Relaxed structures: HfZrTi2Si4

Hydrostatic pressure was applied to HfZrTi2Si4. The atoms and the lattice relaxed at each pressure.

HfZrTi2Si4 (Pmmm), unstable to distortion according to a learned potential, relaxed in r2SCAN (VASP):
{"group": "Pmmm", "cell": {"a": 3.758, "b": 4.543, "c": 7.573}, "sites": [["Hf", "1e", 0, 0.5, 0], ["Si", "2q", 0, 0, 0.2635], ["Si", "2t", 0.5, 0.5, 0.2634], ["Ti", "1d", 0.5, 0, 0.5], ["Ti", "1g", 0, 0.5, 0.5], ["Zr", "1b", 0.5, 0, 0]]}

HfZrTi2Si4 (Pmmm), at 5 GPa, relaxed in r2SCAN (VASP):
{"group": "Pmmm", "cell": {"a": 3.728, "b": 4.384, "c": 7.579}, "sites": [["Hf", "1e", 0, 0.5, 0], ["Si", "2q", 0, 0, 0.2636], ["Si", "2t", 0.5, 0.5, 0.2634], ["Ti", "1d", 0.5, 0, 0.5], ["Ti", "1g", 0, 0.5, 0.5], ["Zr", "1b", 0.5, 0, 0]]}

HfZrTi2Si4 (Pmmm), at 5 GPa, relaxed in PBEsol (VASP):
{"group": "Pmmm", "cell": {"a": 3.71, "b": 4.326, "c": 7.555}, "sites": [["Hf", "1e", 0, 0.5, 0], ["Si", "2q", 0, 0, 0.264], ["Si", "2t", 0.5, 0.5, 0.2639], ["Ti", "1d", 0.5, 0, 0.5], ["Ti", "1g", 0, 0.5, 0.5], ["Zr", "1b", 0.5, 0, 0]]}

HfZrTi2Si4 (Pmmm), at 10 GPa, relaxed in r2SCAN (VASP):
{"group": "Pmmm", "cell": {"a": 3.7, "b": 4.297, "c": 7.54}, "sites": [["Hf", "1e", 0, 0.5, 0], ["Si", "2q", 0, 0, 0.2636], ["Si", "2t", 0.5, 0.5, 0.2635], ["Ti", "1d", 0.5, 0, 0.5], ["Ti", "1g", 0, 0.5, 0.5], ["Zr", "1b", 0.5, 0, 0]]}

HfZrTi2Si4 (Pmmm), at 10 GPa, relaxed in PBEsol (VASP):
{"group": "Pmmm", "cell": {"a": 3.685, "b": 4.248, "c": 7.51}, "sites": [["Hf", "1e", 0, 0.5, 0], ["Si", "2q", 0, 0, 0.2641], ["Si", "2t", 0.5, 0.5, 0.264], ["Ti", "1d", 0.5, 0, 0.5], ["Ti", "1g", 0, 0.5, 0.5], ["Zr", "1b", 0.5, 0, 0]]}

HfZrTi2Si4 (Pmmm), at 20 GPa, relaxed in r2SCAN (VASP):
{"group": "Pmmm", "cell": {"a": 3.655, "b": 4.155, "c": 7.469}, "sites": [["Hf", "1e", 0, 0.5, 0], ["Si", "2q", 0, 0, 0.2637], ["Si", "2t", 0.5, 0.5, 0.2636], ["Ti", "1d", 0.5, 0, 0.5], ["Ti", "1g", 0, 0.5, 0.5], ["Zr", "1b", 0.5, 0, 0]]}

HfZrTi2Si4 (Pmmm), at 20 GPa, relaxed in PBEsol (VASP):
{"group": "Pmmm", "cell": {"a": 3.638, "b": 4.12, "c": 7.436}, "sites": [["Hf", "1e", 0, 0.5, 0], ["Si", "2q", 0, 0, 0.2641], ["Si", "2t", 0.5, 0.5, 0.2641], ["Ti", "1d", 0.5, 0, 0.5], ["Ti", "1g", 0, 0.5, 0.5], ["Zr", "1b", 0.5, 0, 0]]}
